Relaxed structures: SnSiO4

A uniaxial stress strained SnSiO4 along [100]. Positive strain is tensile. The atoms and the rest of the lattice relaxed, so that the only stress is the imposed one.

SnSiO4 (I-4), relaxed in N12 (VASP):
{"group": "I-4", "cell": {"a": 5.358, "c": 7.825}, "sites": [["O", "8g", 0.1119, 0.2231, 0.1145], ["Si", "2a", 0, 0, 0], ["Sn", "2c", 0, 0.5, 0.25]]}

SnSiO4 (I-4), relaxed in LDA (SIESTA):
{"group": "I-4", "cell": {"a": 5.067, "c": 7.431}, "sites": [["O", "8g", 0.1696, 0.2139, 0.1171], ["Si", "2a", 0, 0, 0], ["Sn", "2c", 0, 0.5, 0.25]]}

SnSiO4 (I-4), -1.2% uniaxial strain along [100], relaxed in HSE06 (VASP):
{"group": "C2", "cell": {"a": 7.456, "b": 7.884, "c": 5.251, "beta": 134.77}, "sites": [["O", "4c", 0.1242, 0.8856, 0.9009], ["O", "4c", 0.2226, 0.1147, 0.3472], ["Si", "2a", 0, 0.0003, 0], ["Sn", "2b", 0, 0.749, 0.5]]}

SnSiO4 (I-4), -1.2% uniaxial strain along [100], relaxed in PBEsol (Quantum ESPRESSO):
{"group": "C2", "cell": {"a": 7.363, "b": 7.79, "c": 5.186, "beta": 134.78}, "sites": [["O", "4c", 0.1419, 0.8853, 0.9209], ["O", "4c", 0.2204, 0.115, 0.3628], ["Si", "2a", 0, 0.0003, 0], ["Sn", "2b", 0, 0.7491, 0.5]]}

SnSiO4 (I-4), -1.2% uniaxial strain along [100], relaxed in r2SCAN (VASP):
{"group": "C2", "cell": {"a": 7.361, "b": 7.836, "c": 5.188, "beta": 134.73}, "sites": [["O", "4c", 0.1369, 0.1145, 0.3579], ["O", "4c", 0.2206, 0.8851, 0.0831], ["Si", "2a", 0, 0.9997, 0], ["Sn", "2b", 0, 0.2511, 0.5]]}

SnSiO4 (I-4), -1.2% uniaxial strain along [100], relaxed in N12 (VASP):
{"group": "C2", "cell": {"a": 7.51, "b": 7.871, "c": 5.293, "beta": 134.74}, "sites": [["O", "4c", 0.1154, 0.1139, 0.3389], ["O", "4c", 0.2229, 0.8857, 0.1072], ["Si", "2a", 0, 0.9997, 0], ["Sn", "2b", 0, 0.251, 0.5]]}

SnSiO4 (I-4), -1.2% uniaxial strain along [100], relaxed in LDA (SIESTA):
{"group": "C2", "cell": {"a": 7.099, "b": 7.524, "c": 5.006, "beta": 134.77}, "sites": [["O", "4c", 0.1713, 0.1161, 0.3857], ["O", "4c", 0.2141, 0.8835, 0.0418], ["Si", "2a", 0, 0.9997, 0], ["Sn", "2b", 0, 0.2511, 0.5]]}

SnSiO4 (I-4), -2.4% uniaxial strain along [100], relaxed in HSE06 (VASP):
{"group": "C2", "cell": {"a": 7.393, "b": 7.929, "c": 5.188, "beta": 134.53}, "sites": [["O", "4c", 0.1277, 0.8861, 0.9039], ["O", "4c", 0.2223, 0.1145, 0.3506], ["Si", "2a", 0, 0.0007, 0], ["Sn", "2b", 0, 0.7482, 0.5]]}

SnSiO4 (I-4), -2.4% uniaxial strain along [100], relaxed in PBEsol (Quantum ESPRESSO):
{"group": "C2", "cell": {"a": 7.306, "b": 7.845, "c": 5.123, "beta": 134.53}, "sites": [["O", "4c", 0.1444, 0.8859, 0.9227], ["O", "4c", 0.2201, 0.1147, 0.3656], ["Si", "2a", 0, 0.0007, 0], ["Sn", "2b", 0, 0.748, 0.5]]}

SnSiO4 (I-4), -2.4% uniaxial strain along [100], relaxed in r2SCAN (VASP):
{"group": "C2", "cell": {"a": 7.301, "b": 7.891, "c": 5.125, "beta": 134.52}, "sites": [["O", "4c", 0.1397, 0.1139, 0.3613], ["O", "4c", 0.2204, 0.8854, 0.0796], ["Si", "2a", 0, 0.9993, 0], ["Sn", "2b", 0, 0.252, 0.5]]}

SnSiO4 (I-4), -2.4% uniaxial strain along [100], relaxed in N12 (VASP):
{"group": "C2", "cell": {"a": 7.453, "b": 7.915, "c": 5.229, "beta": 134.54}, "sites": [["O", "4c", 0.119, 0.1134, 0.343], ["O", "4c", 0.2226, 0.886, 0.103], ["Si", "2a", 0, 0.9993, 0], ["Sn", "2b", 0, 0.2519, 0.5]]}

SnSiO4 (I-4), -2.4% uniaxial strain along [100], relaxed in LDA (SIESTA):
{"group": "C2", "cell": {"a": 7.032, "b": 7.615, "c": 4.945, "beta": 134.55}, "sites": [["O", "4c", 0.1731, 0.1153, 0.3881], ["O", "4c", 0.2143, 0.884, 0.0394], ["Si", "2a", 0, 0.9994, 0], ["Sn", "2b", 0, 0.2519, 0.5]]}

SnSiO4 (I-4), -3.6% uniaxial strain along [100], relaxed in HSE06 (VASP):
{"group": "C2", "cell": {"a": 7.331, "b": 7.976, "c": 5.124, "beta": 134.3}, "sites": [["O", "4c", 0.1309, 0.8865, 0.9067], ["O", "4c", 0.2221, 0.1143, 0.3539], ["Si", "2a", 0, 0.001, 0], ["Sn", "2b", 0, 0.7473, 0.5]]}

SnSiO4 (I-4), -3.6% uniaxial strain along [100], relaxed in PBEsol (Quantum ESPRESSO):
{"group": "C2", "cell": {"a": 7.246, "b": 7.901, "c": 5.06, "beta": 134.29}, "sites": [["O", "4c", 0.147, 0.8864, 0.9248], ["O", "4c", 0.2199, 0.1145, 0.3686], ["Si", "2a", 0, 0.001, 0], ["Sn", "2b", 0, 0.7471, 0.5]]}

SnSiO4 (I-4), -3.6% uniaxial strain along [100], relaxed in r2SCAN (VASP):
{"group": "C2", "cell": {"a": 7.24, "b": 7.945, "c": 5.062, "beta": 134.29}, "sites": [["O", "4c", 0.1425, 0.1134, 0.3646], ["O", "4c", 0.2201, 0.8857, 0.076], ["Si", "2a", 0, 0.999, 0], ["Sn", "2b", 0, 0.2528, 0.5]]}

SnSiO4 (I-4), -3.6% uniaxial strain along [100], relaxed in N12 (VASP):
{"group": "C2", "cell": {"a": 7.392, "b": 7.961, "c": 5.164, "beta": 134.3}, "sites": [["O", "4c", 0.1225, 0.887, 0.8981], ["O", "4c", 0.2222, 0.1138, 0.3454], ["Si", "2a", 0, 0.001, 0], ["Sn", "2b", 0, 0.7473, 0.5]]}

SnSiO4 (I-4), -3.6% uniaxial strain along [100], other dimensions held, relaxed in HSE06 (VASP):
{"group": "C2", "cell": {"a": 7.383, "b": 7.833, "c": 5.124, "beta": 133.95}, "sites": [["O", "4c", 0.1311, 0.8859, 0.9074], ["O", "4c", 0.2204, 0.1155, 0.3533], ["Si", "2a", 0, 0.0016, 0], ["Sn", "2b", 0, 0.7455, 0.5]]}

SnSiO4 (I-4), -3.6% uniaxial strain along [100], other dimensions held, relaxed in PBEsol (Quantum ESPRESSO):
{"group": "C2", "cell": {"a": 7.291, "b": 7.733, "c": 5.06, "beta": 133.95}, "sites": [["O", "4c", 0.1479, 0.8856, 0.9265], ["O", "4c", 0.218, 0.1159, 0.3687], ["Si", "2a", 0, 0.0016, 0], ["Sn", "2b", 0, 0.7453, 0.5]]}

SnSiO4 (I-4), -3.6% uniaxial strain along [100], other dimensions held, relaxed in r2SCAN (VASP):
{"group": "C2", "cell": {"a": 7.293, "b": 7.78, "c": 5.062, "beta": 133.95}, "sites": [["O", "4c", 0.1432, 0.8858, 0.9218], ["O", "4c", 0.2181, 0.1157, 0.364], ["Si", "2a", 0, 0.0016, 0], ["Sn", "2b", 0, 0.7453, 0.5]]}

SnSiO4 (I-4), -3.6% uniaxial strain along [100], other dimensions held, relaxed in N12 (VASP):
{"group": "C2", "cell": {"a": 7.441, "b": 7.826, "c": 5.164, "beta": 133.95}, "sites": [["O", "4c", 0.1228, 0.8864, 0.8989], ["O", "4c", 0.2206, 0.115, 0.3448], ["Si", "2a", 0, 0.0016, 0], ["Sn", "2b", 0, 0.7455, 0.5]]}

SnSiO4 (I-4), -3.6% uniaxial strain along [100], other dimensions held, relaxed in LDA (SIESTA):
{"group": "C2", "cell": {"a": 7.038, "b": 7.431, "c": 4.884, "beta": 133.95}, "sites": [["O", "4c", 0.1764, 0.8839, 0.962], ["O", "4c", 0.211, 0.1178, 0.3923], ["Si", "2a", 0, 0.0019, 0], ["Sn", "2b", 0, 0.7447, 0.5]]}
